Tetragonal Pb6ZnTe7 from first principles

Pb6ZnTe7 was derived from Pb6CdTe7 (I4/mmm; itself made from PbTe by substitution) by replacing Cd by Zn.

The DFT code relaxed the cell in HSE06, with the DFT code's soft PAW datasets, plane waves to 420 eV, Gaussian smearing of 0.02 eV. That geometry also served for the hybrid HISS+SOC. A copy was also relaxed with r2SCAN.

Computing times, on virtual CPUs of a shared AMD EPYC server
Method | k-points | One run
HSE06 | 6×6×6 | 69 s on 16 CPUs
r2SCAN | 6×6×6 | 71 s on 2 CPUs
HISS+SOC | 3×3×3 | 2.4 min on 12 CPUs
One run is the wall time to compute the 14-atom cell from scratch, at fixed geometry with those k-points, plus any analysis of its bands, orbitals and charges, which differs between methods.

A machine-learned potential finds that this structure, once disturbed, distorts and gains at least 28 meV per atom. HISS is a doubly range-separated hybrid on PBE, with exact exchange only at middle range.

Method | Band gap (eV) | Formation energy (eV/atom) | Volume per atom (Å³) | Harmonic-mean electron mass (m_e)
HSE06 | 0.91 | −0.410 | 33.39 | n/a
r2SCAN | 0.72 | −0.435 | 33.62 | 0.183
HISS+SOC | 0.40 | n/a | n/a | n/a

In HSE06 the gap is indirect. The tight-binding model GFN1-xTB disagrees on the volume per atom, giving 29.64 Å³.

At 0 K, PBEsol in a DFT program finds it unstable, with imaginary vibration at the zone centre (down to 103i cm⁻¹).

The crystal is tetragonal (I4/mmm). Its primitive cell in POSCAR format:
Pb6ZnTe7
1.0
0 -4.5776 0
-4.5776 0 0
2.2888 -2.2888 -22.3116
Zn Te Pb
1 7 6
Direct
0.5 0.5 0
0.5622 0.4378 0.8757
0 0 0
0.4378 0.5622 0.1243
0.8581 0.1419 0.2838
0.2876 0.7124 0.4248
0.7124 0.2876 0.5752
0.1419 0.8581 0.7162
0.9325 0.0675 0.135
0.3593 0.6407 0.2813
0.787 0.213 0.4261
0.213 0.787 0.5739
0.6407 0.3593 0.7187
0.0675 0.9325 0.865